Relaxed structures: SnSi4Ge5

One point defect at a time was put into SnSi4Ge5: Ge vacancy (site 1 of 3); Si interstitial; F interstitial. The perfect cell has 30 atoms. Its lattice was held, and the atoms relaxed.

SnSi4Ge5 (I-4m2), relaxed in r2SCAN:
{"group": "I-4m2", "cell": {"a": 3.998, "c": 28.337}, "sites": [["Ge", "2c", 0, 0.5, 0.25], ["Ge", "4f", 0, 0.5, 0.0578], ["Ge", "4f", 0, 0.5, 0.6536], ["Si", "4e", 0, 0, 0.1053], ["Si", "4e", 0, 0, 0.2982], ["Sn", "2b", 0, 0, 0.5]]}

SnSi4Ge5 (I-4m2), relaxed in r2SCAN+rVV10:
{"group": "I-4m2", "cell": {"a": 3.987, "c": 28.256}, "sites": [["Ge", "2c", 0, 0.5, 0.25], ["Ge", "4f", 0, 0.5, 0.0578], ["Ge", "4f", 0, 0.5, 0.6536], ["Si", "4e", 0, 0, 0.1053], ["Si", "4e", 0, 0, 0.2982], ["Sn", "2b", 0, 0, 0.5]]}

A neutral Ge vacancy (site 1 of 3) in SnSi4Ge5 (I-4m2), 30-atom cell, relaxed in r2SCAN:
29
Lattice="3.9979 3.9979 0 3.9979 -7.9958 0 -1.999 -1.999 -14.1687" pbc="T T T"
Sn 3.871 -3.877 -13.955
Sn 0.238 -0.2 -14.019
Ge 2.069 -8.035 -12.395
Ge 1.602 -4.034 -12.41
Ge 2.488 -0.074 -12.415
Si 2.039 -6.017 -11.06
Si 2.066 -2.049 -11.052
Si 2.107 1.945 -11.071
Ge 4.071 -6.014 -9.709
Ge 4.062 -2.067 -9.665
Ge 0.076 -1.977 -9.663
Si 4.073 -4.027 -8.305
Si 0.069 0.003 -8.307
Si 4.065 -0.021 -8.329
Ge 2.068 -3.998 -6.95
Ge 6.069 -3.992 -6.953
Ge 2.07 0.006 -6.938
Si 2.1 -5.993 -5.597
Si 2.045 -1.999 -5.554
Si 2.069 2.023 -5.584
Ge 4.122 -2.004 -4.25
Si 4.013 2.05 -4.266
Ge 4.076 -5.982 -4.174
Ge 3.998 0.065 -2.895
Si 4.128 -3.951 -2.821
Si 0.08 -0.032 -2.848
Ge 6.103 -4.004 -1.461
Ge 2.038 -0.412 -1.469
Sn 2.06 -3.371 -1.305

A neutral Ge vacancy (site 1 of 3) in SnSi4Ge5 (I-4m2), 30-atom cell, relaxed in PBE:
29
Lattice="4.0414 4.0414 0 4.0414 -8.0829 0 -2.0207 -2.0207 -14.3091" pbc="T T T"
Sn 0.235 -0.2 -14.154
Sn 3.914 -3.927 -14.095
Ge 1.599 -4.083 -12.559
Ge 2.522 -0.082 -12.554
Ge 2.086 -8.124 -12.508
Si 2.064 -6.075 -11.175
Si 2.093 -2.082 -11.175
Si 2.131 1.958 -11.181
Ge 4.115 -6.081 -9.805
Ge 4.106 -2.09 -9.766
Ge 0.083 -2.002 -9.765
Si 4.118 -4.072 -8.386
Si 0.072 0.002 -8.391
Si 4.11 -0.022 -8.415
Ge 2.088 -4.041 -7.017
Ge 6.137 -4.037 -7.022
Ge 2.093 0.006 -7.005
Si 2.119 -6.06 -5.651
Si 2.061 -2.018 -5.604
Si 2.097 2.045 -5.634
Ge 4.16 -2.021 -4.286
Si 4.06 2.075 -4.308
Ge 4.117 -6.046 -4.214
Si 0.082 -0.038 -2.884
Ge 4.06 0.075 -2.908
Si 4.159 -3.991 -2.842
Ge 6.167 -4.051 -1.487
Ge 2.057 -0.408 -1.483
Sn 2.098 -3.389 -1.281

A neutral Ge vacancy (site 1 of 3) in SnSi4Ge5 (I-4m2), 30-atom cell, relaxed in r2SCAN+rVV10:
29
Lattice="3.9869 3.9869 0 3.9869 -7.9738 0 -1.9935 -1.9935 -14.1279" pbc="T T T"
Sn 0.236 -0.203 -13.975
Sn 3.858 -3.866 -13.916
Ge 2.061 -8.012 -12.364
Ge 1.586 -4.021 -12.393
Ge 2.493 -0.078 -12.4
Si 2.035 -5.994 -11.038
Si 2.064 -2.046 -11.031
Si 2.102 1.934 -11.049
Ge 4.061 -5.999 -9.688
Ge 4.052 -2.061 -9.642
Ge 0.078 -1.972 -9.642
Si 4.064 -4.018 -8.284
Si 0.069 0.003 -8.286
Si 4.055 -0.021 -8.308
Ge 2.064 -3.987 -6.93
Ge 6.053 -3.981 -6.933
Ge 2.064 0.005 -6.918
Si 2.093 -5.977 -5.578
Si 2.061 2.017 -5.565
Si 2.039 -1.993 -5.534
Ge 4.061 -5.964 -4.155
Ge 4.109 -1.996 -4.231
Si 4.002 2.043 -4.247
Ge 3.991 0.063 -2.873
Si 4.11 -3.938 -2.803
Si 0.08 -0.032 -2.833
Ge 6.084 -3.995 -1.451
Ge 2.032 -0.414 -1.455
Sn 2.055 -3.349 -1.279

A neutral Si interstitial in SnSi4Ge5 (I-4m2), 30-atom cell, relaxed in r2SCAN:
{"group": "F222", "cell": {"a": 5.654, "b": 16.962, "c": 28.337}, "sites": [["Ge", "4b", 0, 0, 0.5], ["Ge", "8f", 0, 0.1681, 0], ["Ge", "8g", 0, 0, 0.0934], ["Ge", "8g", 0, 0, 0.3098], ["Ge", "16k", 0.0044, 0.1671, 0.5956], ["Ge", "16k", 0.0118, 0.1612, 0.1886], ["Si", "4d", 0.25, 0.25, 0.75], ["Si", "8h", 0.25, 0.25, 0.0485], ["Si", "8h", 0.25, 0.25, 0.6458], ["Si", "16k", 0.2405, 0.0795, 0.3594], ["Si", "16k", 0.2488, 0.0845, 0.953], ["Sn", "4c", 0.25, 0.25, 0.25], ["Sn", "8i", 0.25, 0.0807, 0.75]]}

A neutral Si interstitial in SnSi4Ge5 (I-4m2), 30-atom cell, relaxed in PBE:
{"group": "F222", "cell": {"a": 5.715, "b": 17.146, "c": 28.618}, "sites": [["Ge", "4b", 0, 0, 0.5], ["Ge", "8f", 0, 0.168, 0], ["Ge", "8g", 0, 0, 0.0932], ["Ge", "8g", 0, 0, 0.3102], ["Ge", "16k", 0.0046, 0.1672, 0.5955], ["Ge", "16k", 0.0115, 0.1612, 0.1884], ["Si", "4d", 0.25, 0.25, 0.75], ["Si", "8h", 0.25, 0.25, 0.0484], ["Si", "8h", 0.25, 0.25, 0.6458], ["Si", "16k", 0.2406, 0.0796, 0.3597], ["Si", "16k", 0.249, 0.0844, 0.9531], ["Sn", "4c", 0.25, 0.25, 0.25], ["Sn", "8i", 0.25, 0.0809, 0.75]]}

A neutral Si interstitial in SnSi4Ge5 (I-4m2), 30-atom cell, relaxed in r2SCAN+rVV10:
{"group": "F222", "cell": {"a": 5.638, "b": 16.915, "c": 28.256}, "sites": [["Ge", "4a", 0, 0, 0], ["Ge", "8f", 0, 0.1683, 0.5], ["Ge", "8g", 0, 0, 0.1903], ["Ge", "8g", 0, 0, 0.4068], ["Ge", "16k", 0.005, 0.1672, 0.0958], ["Ge", "16k", 0.0135, 0.1607, 0.6886], ["Si", "4c", 0.25, 0.25, 0.25], ["Si", "8h", 0.25, 0.25, 0.1463], ["Si", "8h", 0.25, 0.25, 0.5487], ["Si", "16k", 0.2399, 0.0792, 0.8595], ["Si", "16k", 0.2488, 0.0846, 0.4531], ["Sn", "4d", 0.25, 0.25, 0.75], ["Sn", "8i", 0.25, 0.0808, 0.25]]}

A neutral F interstitial in SnSi4Ge5 (I-4m2), 30-atom cell, relaxed in r2SCAN:
{"group": "F222", "cell": {"a": 5.654, "b": 16.962, "c": 28.337}, "sites": [["F", "4d", 0.25, 0.25, 0.75], ["Ge", "4b", 0, 0, 0.5], ["Ge", "8f", 0, 0.1673, 0], ["Ge", "8g", 0, 0, 0.0949], ["Ge", "8g", 0, 0, 0.3085], ["Ge", "16k", 0.0024, 0.1666, 0.5955], ["Ge", "16k", 0.0059, 0.1652, 0.19], ["Si", "8h", 0.25, 0.25, 0.0482], ["Si", "8h", 0.25, 0.25, 0.6444], ["Si", "16k", 0.2471, 0.0821, 0.3568], ["Si", "16k", 0.249, 0.0838, 0.9525], ["Sn", "4c", 0.25, 0.25, 0.25], ["Sn", "8i", 0.25, 0.0859, 0.75]]}

A neutral F interstitial in SnSi4Ge5 (I-4m2), 30-atom cell, relaxed in PBE:
{"group": "F222", "cell": {"a": 5.715, "b": 17.146, "c": 28.618}, "sites": [["F", "4d", 0.25, 0.25, 0.75], ["Ge", "4b", 0, 0, 0.5], ["Ge", "8f", 0, 0.1673, 0], ["Ge", "8g", 0, 0, 0.0948], ["Ge", "8g", 0, 0, 0.3088], ["Ge", "16k", 0.0023, 0.1666, 0.5953], ["Ge", "16k", 0.0054, 0.1654, 0.1899], ["Si", "8h", 0.25, 0.25, 0.0481], ["Si", "8h", 0.25, 0.25, 0.6441], ["Si", "16k", 0.2473, 0.0822, 0.357], ["Si", "16k", 0.249, 0.0838, 0.9526], ["Sn", "4c", 0.25, 0.25, 0.25], ["Sn", "8i", 0.25, 0.0857, 0.75]]}

A neutral F interstitial in SnSi4Ge5 (I-4m2), 30-atom cell, relaxed in r2SCAN+rVV10:
{"group": "F222", "cell": {"a": 5.638, "b": 16.915, "c": 28.256}, "sites": [["F", "4c", 0.25, 0.25, 0.25], ["Ge", "4a", 0, 0, 0], ["Ge", "8f", 0, 0.1674, 0.5], ["Ge", "8g", 0, 0, 0.1916], ["Ge", "8g", 0, 0, 0.4051], ["Ge", "16k", 0.0026, 0.1666, 0.0955], ["Ge", "16k", 0.0062, 0.1652, 0.69], ["Si", "8h", 0.25, 0.25, 0.1444], ["Si", "8h", 0.25, 0.25, 0.5482], ["Si", "16k", 0.2469, 0.082, 0.8568], ["Si", "16k", 0.249, 0.0838, 0.4525], ["Sn", "4d", 0.25, 0.25, 0.75], ["Sn", "8i", 0.25, 0.086, 0.25]]}
